Relaxed structures: Cu5Al3

In Cu5Al3, every Cu atom was replaced by Co, Ni or Ag. Each began in the structure of Cu5Al3, and the atoms and the lattice relaxed within its symmetry.

Cu5Al3 (P3m1), relaxed in rVV10 (VASP):
{"group": "P3m1", "cell": {"a": 2.736, "c": 16.726}, "sites": [["Al", "1a", 0, 0, 0.2557], ["Al", "1a", 0, 0, 0.5057], ["Al", "1b", "1/3", "2/3", 0.1156], ["Cu", "1a", 0, 0, 0.7503], ["Cu", "1a", 0, 0, 0.9927], ["Cu", "1b", "1/3", "2/3", 0.6286], ["Cu", "1c", "2/3", "1/3", 0.3805], ["Cu", "1c", "2/3", "1/3", 0.8709]]}

Cu5Al3 (P3m1), relaxed in LDA (GPAW):
{"group": "P3m1", "cell": {"a": 2.664, "c": 16.258}, "sites": [["Al", "1a", 0, 0, 0.257], ["Al", "1a", 0, 0, 0.5078], ["Al", "1b", "1/3", "2/3", 0.1125], ["Cu", "1a", 0, 0, 0.7507], ["Cu", "1a", 0, 0, 0.9894], ["Cu", "1b", "1/3", "2/3", 0.6309], ["Cu", "1c", "2/3", "1/3", 0.3821], ["Cu", "1c", "2/3", "1/3", 0.8694]]}

Cu5Al3 (P3m1), relaxed in r2SCAN (our DFT code):
{"group": "P3m1", "cell": {"a": 2.698, "c": 16.44}, "sites": [["Al", "1a", 0, 0, 0.256], ["Al", "1a", 0, 0, 0.5067], ["Al", "1b", "1/3", "2/3", 0.1141], ["Cu", "1a", 0, 0, 0.7508], ["Cu", "1a", 0, 0, 0.9913], ["Cu", "1b", "1/3", "2/3", 0.63], ["Cu", "1c", "2/3", "1/3", 0.3808], ["Cu", "1c", "2/3", "1/3", 0.8703]]}

Cu5Al3 (P3m1), relaxed in HSE06 (our DFT code):
{"group": "P3m1", "cell": {"a": 2.731, "c": 16.635}, "sites": [["Al", "1a", 0, 0, 0.2566], ["Al", "1a", 0, 0, 0.5063], ["Al", "1b", "1/3", "2/3", 0.1144], ["Cu", "1a", 0, 0, 0.75], ["Cu", "1a", 0, 0, 0.9923], ["Cu", "1b", "1/3", "2/3", 0.6287], ["Cu", "1c", "2/3", "1/3", 0.3809], ["Cu", "1c", "2/3", "1/3", 0.8708]]}

Cu5Al3 (P3m1), relaxed in HISS (our DFT code):
{"group": "P3m1", "cell": {"a": 2.726, "c": 16.606}, "sites": [["Al", "1a", 0, 0, 0.2563], ["Al", "1a", 0, 0, 0.5059], ["Al", "1b", "1/3", "2/3", 0.1148], ["Cu", "1a", 0, 0, 0.75], ["Cu", "1a", 0, 0, 0.993], ["Cu", "1b", "1/3", "2/3", 0.6283], ["Cu", "1c", "2/3", "1/3", 0.3805], ["Cu", "1c", "2/3", "1/3", 0.8711]]}

Co5Al3 (P3m1), spin-polarized, relaxed in LDA (GPAW):
{"group": "P3m1", "cell": {"a": 2.594, "c": 15.706}, "sites": [["Al", "1a", 0, 0, 0.2636], ["Al", "1a", 0, 0, 0.5046], ["Al", "1b", "1/3", "2/3", 0.1109], ["Co", "1a", 0, 0, 0.7493], ["Co", "1a", 0, 0, 0.9893], ["Co", "1b", "1/3", "2/3", 0.6294], ["Co", "1c", "2/3", "1/3", 0.3829], ["Co", "1c", "2/3", "1/3", 0.87]]}

Co5Al3 (P3m1), spin-polarized, relaxed in r2SCAN (our DFT code) (doubtful):
{"group": "P3m1", "cell": {"a": 2.633, "c": 16.124}, "sites": [["Al", "1a", 0, 0, 0.2632], ["Al", "1a", 0, 0, 0.5001], ["Al", "1b", "1/3", "2/3", 0.1145], ["Co", "1a", 0, 0, 0.7494], ["Co", "1a", 0, 0, 0.9909], ["Co", "1b", "1/3", "2/3", 0.6294], ["Co", "1c", "2/3", "1/3", 0.3806], ["Co", "1c", "2/3", "1/3", 0.8719]]}

Co5Al3 (P3m1), spin-polarized, relaxed in HSE06 (our DFT code) (doubtful):
{"group": "P3m1", "cell": {"a": 2.682, "c": 16.564}, "sites": [["Al", "1a", 0, 0, 0.2583], ["Al", "1a", 0, 0, 0.504], ["Al", "1b", "1/3", "2/3", 0.1158], ["Co", "1a", 0, 0, 0.7481], ["Co", "1a", 0, 0, 0.9959], ["Co", "1b", "1/3", "2/3", 0.6271], ["Co", "1c", "2/3", "1/3", 0.3779], ["Co", "1c", "2/3", "1/3", 0.8728]]}

Co5Al3 (P3m1), spin-polarized, relaxed in HISS (our DFT code) (doubtful):
{"group": "P3m1", "cell": {"a": 2.726, "c": 16.615}, "sites": [["Al", "1a", 0, 0, 0.2598], ["Al", "1a", 0, 0, 0.5039], ["Al", "1b", "1/3", "2/3", 0.1186], ["Co", "1a", 0, 0, 0.7462], ["Co", "1a", 0, 0, 0.9972], ["Co", "1b", "1/3", "2/3", 0.6275], ["Co", "1c", "2/3", "1/3", 0.379], ["Co", "1c", "2/3", "1/3", 0.8677]]}

Ni5Al3 (P3m1), spin-polarized, relaxed in PBEsol (our DFT code):
{"group": "P3m1", "cell": {"a": 2.641, "c": 15.778}, "sites": [["Al", "1a", 0, 0, 0.262], ["Al", "1a", 0, 0, 0.5061], ["Al", "1b", "1/3", "2/3", 0.1107], ["Ni", "1a", 0, 0, 0.7498], ["Ni", "1a", 0, 0, 0.9923], ["Ni", "1b", "1/3", "2/3", 0.6273], ["Ni", "1c", "2/3", "1/3", 0.3831], ["Ni", "1c", "2/3", "1/3", 0.8688]]}

Ni5Al3 (P3m1), spin-polarized, relaxed in r2SCAN (our DFT code):
{"group": "P3m1", "cell": {"a": 2.644, "c": 15.829}, "sites": [["Al", "1a", 0, 0, 0.2617], ["Al", "1a", 0, 0, 0.5052], ["Al", "1b", "1/3", "2/3", 0.1118], ["Ni", "1a", 0, 0, 0.7496], ["Ni", "1a", 0, 0, 0.9936], ["Ni", "1b", "1/3", "2/3", 0.6268], ["Ni", "1c", "2/3", "1/3", 0.3823], ["Ni", "1c", "2/3", "1/3", 0.869]]}

Ni5Al3 (P3m1), spin-polarized, relaxed in HSE06 (our DFT code) (doubtful):
{"group": "P3m1", "cell": {"a": 2.689, "c": 15.819}, "sites": [["Al", "1a", 0, 0, 0.2628], ["Al", "1a", 0, 0, 0.5029], ["Al", "1b", "1/3", "2/3", 0.1128], ["Ni", "1a", 0, 0, 0.7469], ["Ni", "1a", 0, 0, 0.9984], ["Ni", "1b", "1/3", "2/3", 0.6215], ["Ni", "1c", "2/3", "1/3", 0.3812], ["Ni", "1c", "2/3", "1/3", 0.8735]]}

Ag5Al3 (P3m1), relaxed in PBEsol (our DFT code):
{"group": "P3m1", "cell": {"a": 2.899, "c": 17.998}, "sites": [["Ag", "1a", 0, 0, 0.0075], ["Ag", "1a", 0, 0, 0.7475], ["Ag", "1b", "1/3", "2/3", 0.6173], ["Ag", "1c", "2/3", "1/3", 0.3743], ["Ag", "1c", "2/3", "1/3", 0.877], ["Al", "1a", 0, 0, 0.2515], ["Al", "1a", 0, 0, 0.4975], ["Al", "1b", "1/3", "2/3", 0.1274]]}

Ag5Al3 (P3m1), relaxed in r2SCAN (our DFT code):
{"group": "P3m1", "cell": {"a": 2.911, "c": 18.218}, "sites": [["Ag", "1a", 0, 0, 0.0088], ["Ag", "1a", 0, 0, 0.7472], ["Ag", "1b", "1/3", "2/3", 0.6164], ["Ag", "1c", "2/3", "1/3", 0.3733], ["Ag", "1c", "2/3", "1/3", 0.8778], ["Al", "1a", 0, 0, 0.251], ["Al", "1a", 0, 0, 0.4963], ["Al", "1b", "1/3", "2/3", 0.1291]]}

Ag5Al3 (P3m1), relaxed in HSE06 (our DFT code):
{"group": "P3m1", "cell": {"a": 2.937, "c": 18.28}, "sites": [["Ag", "1a", 0, 0, 0.0105], ["Ag", "1a", 0, 0, 0.747], ["Ag", "1b", "1/3", "2/3", 0.6156], ["Ag", "1c", "2/3", "1/3", 0.3726], ["Ag", "1c", "2/3", "1/3", 0.8786], ["Al", "1a", 0, 0, 0.2503], ["Al", "1a", 0, 0, 0.4955], ["Al", "1b", "1/3", "2/3", 0.13]]}

Ag5Al3 (P3m1), relaxed in HISS (our DFT code):
{"group": "P3m1", "cell": {"a": 2.932, "c": 18.295}, "sites": [["Ag", "1a", 0, 0, 0.0107], ["Ag", "1a", 0, 0, 0.747], ["Ag", "1b", "1/3", "2/3", 0.6157], ["Ag", "1c", "2/3", "1/3", 0.3723], ["Ag", "1c", "2/3", "1/3", 0.8788], ["Al", "1a", 0, 0, 0.2501], ["Al", "1a", 0, 0, 0.4952], ["Al", "1b", "1/3", "2/3", 0.1303]]}

Co5Al3 (P3m1), held on the lattice of Cu5Al3, spin-polarized, relaxed in PBEsol (our DFT code):
{"group": "P3m1", "cell": {"a": 2.693, "c": 16.415}, "sites": [["Al", "1a", 0, 0, 0.2687], ["Al", "1a", 0, 0, 0.5048], ["Al", "1b", "1/3", "2/3", 0.1075], ["Co", "1a", 0, 0, 0.7483], ["Co", "1a", 0, 0, 0.9855], ["Co", "1b", "1/3", "2/3", 0.6313], ["Co", "1c", "2/3", "1/3", 0.3854], ["Co", "1c", "2/3", "1/3", 0.8686]]}

Co5Al3 (P3m1), held on the lattice of Cu5Al3, spin-polarized, relaxed in r2SCAN (our DFT code):
{"group": "P3m1", "cell": {"a": 2.697, "c": 16.445}, "sites": [["Al", "1a", 0, 0, 0.265], ["Al", "1a", 0, 0, 0.5], ["Al", "1b", "1/3", "2/3", 0.1133], ["Co", "1a", 0, 0, 0.7495], ["Co", "1a", 0, 0, 0.9897], ["Co", "1b", "1/3", "2/3", 0.6299], ["Co", "1c", "2/3", "1/3", 0.3813], ["Co", "1c", "2/3", "1/3", 0.8712]]}

Co5Al3 (P3m1), held on the lattice of Cu5Al3, spin-polarized, relaxed in HSE06 (our DFT code) (doubtful):
{"group": "P3m1", "cell": {"a": 2.731, "c": 16.636}, "sites": [["Al", "1a", 0, 0, 0.2598], ["Al", "1a", 0, 0, 0.5044], ["Al", "1b", "1/3", "2/3", 0.117], ["Co", "1a", 0, 0, 0.7471], ["Co", "1a", 0, 0, 0.9953], ["Co", "1b", "1/3", "2/3", 0.6297], ["Co", "1c", "2/3", "1/3", 0.3792], ["Co", "1c", "2/3", "1/3", 0.8675]]}

Co5Al3 (P3m1), held on the lattice of Cu5Al3, spin-polarized, relaxed in HISS (our DFT code) (doubtful):
{"group": "P3m1", "cell": {"a": 2.725, "c": 16.608}, "sites": [["Al", "1a", 0, 0, 0.2597], ["Al", "1a", 0, 0, 0.504], ["Al", "1b", "1/3", "2/3", 0.1186], ["Co", "1a", 0, 0, 0.7461], ["Co", "1a", 0, 0, 0.9973], ["Co", "1b", "1/3", "2/3", 0.6275], ["Co", "1c", "2/3", "1/3", 0.379], ["Co", "1c", "2/3", "1/3", 0.8677]]}
